CsGaTe2 (C2)

This crystal was modelled from CsGaSe2 (C2) by replacing Se by Te.

The geometry is from r2SCAN (our DFT code, 500 eV cutoff) under symmetry constraints. Single-point runs followed with the hybrid HSE06 (our DFT code). Values from PBEsol (our DFT code) follow a separate relaxation.

Computing times, on virtual CPUs of a shared AMD EPYC server
Method | k-points | One run
r2SCAN (our DFT code) | 4×4×4 | 1.8 min on 1 CPU
PBEsol (our DFT code) | 4×4×4 | 80 s on 1 CPU
r2SCAN+D3(BJ)-ATM (our DFT code) | 4×4×4 | 84 s on 1 CPU
TASK (VASP) | 4×4×4 | not given
DD-PBE0 (VASP) | 2×2×3 | not given
HSE06 (our DFT code) | 2×2×3 | 68 s on 1 CPU
One run is the wall time to compute the 8-atom cell from scratch, at fixed geometry with those k-points, plus any analysis of its bands, orbitals and charges, which differs between methods. One run of DD-PBE0 (VASP) leaves out the run for its permittivity.

Spin-orbit coupling is left out of the properties listed below, though the crystal holds Te.

The crystal is monoclinic (C2). Its primitive cell in JSON:
{"lattice_angstrom": [[7.0014, -4.025, -0.0348], [7.0014, 4.025, -0.0348], [-0.8716, 0.0, 6.8295]], "species": ["Ga", "Ga", "Te", "Te", "Te", "Te", "Cs", "Cs"], "fractional": [[0.3797, 0.6203, 0.0], [0.3834, 0.6166, 0.5], [0.3023, 0.8994, 0.7759], [0.1006, 0.6977, 0.2241], [0.6504, 0.5661, 0.2785], [0.4339, 0.3496, 0.7215], [0.1924, 0.1584, 0.2857], [0.8416, 0.8076, 0.7143]]}

Method | Band gap (eV) | Formation energy (eV/atom) | Volume per atom (Å³) | Bulk modulus (GPa)
r2SCAN | 1.93 | −0.859 | 48.08 | n/a
HSE06 | 2.40 | n/a | n/a | n/a
PBEsol | 1.49 | −0.671 | 45.60 | 10

In r2SCAN the gap is indirect; the valence edge is mainly Te p; the conduction edge is mainly Te p and Ga s. The hybrid DD-PBE0 in the program VASP disagrees on the band gap, giving 3.02 eV. Rev-vdW-DF2 in the program VASP has no result, as its relaxation didn't settle in 14 steps. Local-orbital LDA in the program SIESTA has no result, as its relaxation didn't settle in 14 steps.

At 0 K, r2SCAN finds a vibration that is very soft or unstable.